Relaxed structures: Mn3Fe2Ni

In Mn3Fe2Ni, every Mn atom was replaced by Co or Pt. Each began in the structure of Mn3Fe2Ni, and the atoms and the lattice relaxed within its symmetry.

Pt3Fe2Ni (Pmm2), held on the lattice of Mn3Fe2Ni, spin-polarized, relaxed in PBEsol:
{"group": "Pmm2", "cell": {"a": 2.448, "b": 3.475, "c": 7.363}, "sites": [["Fe", "1a", 0, 0, 0.3246], ["Fe", "1d", 0.5, 0.5, 0.8415], ["Ni", "1d", 0.5, 0.5, 0.1671], ["Pt", "1a", 0, 0, 0.0103], ["Pt", "1a", 0, 0, 0.6737], ["Pt", "1d", 0.5, 0.5, 0.4829]]}
